Relaxed structures: InAs

In InAs, one In atom in 16 was replaced by Zn or Sn. All runs used one cell of 32 atoms, in which the atoms and the lattice relaxed.

Zn substituting for In in InAs (Pa-3), 1 in 16, relaxed in PBEsol:
{"group": "R3", "cell": {"a": 10.44, "c": 25.512}, "sites": [["As", "3a", 0, 0, 0.067], ["As", "3a", 0, 0, 0.4349], ["As", "3a", 0, 0, 0.5745], ["As", "3a", 0, 0, 0.9338], ["As", "9b", 0.0082, 0.2399, 0.6873], ["As", "9b", 0.0106, 0.2565, 0.1887], ["As", "9b", 0.0898, 0.6807, 0.4777], ["As", "9b", 0.091, 0.6811, 0.9771], ["In", "3a", 0, 0, 0.1703], ["In", "3a", 0, 0, 0.3315], ["In", "3a", 0, 0, 0.8305], ["In", "9b", 0.0426, 0.2735, 0.9451], ["In", "9b", 0.0468, 0.2763, 0.4409], ["In", "9b", 0.1086, 0.7192, 0.7224], ["In", "9b", 0.111, 0.715, 0.2231], ["Zn", "3a", 0, 0, 0.6703]]}

Sn substituting for In in InAs (Pa-3), 1 in 16, relaxed in PBEsol:
{"group": "R3", "cell": {"a": 10.554, "c": 25.54}, "sites": [["As", "3a", 0, 0, 0.065], ["As", "3a", 0, 0, 0.4352], ["As", "3a", 0, 0, 0.5761], ["As", "3a", 0, 0, 0.9287], ["As", "9b", 0.015, 0.2557, 0.1883], ["As", "9b", 0.0153, 0.2648, 0.6871], ["As", "9b", 0.0892, 0.6762, 0.9785], ["As", "9b", 0.0904, 0.6836, 0.4777], ["In", "3a", 0, 0, 0.1676], ["In", "3a", 0, 0, 0.3321], ["In", "3a", 0, 0, 0.8259], ["In", "9b", 0.0463, 0.2732, 0.4427], ["In", "9b", 0.0565, 0.2738, 0.9411], ["In", "9b", 0.108, 0.7146, 0.7235], ["In", "9b", 0.1114, 0.7166, 0.2242], ["Sn", "3a", 0, 0, 0.6804]]}
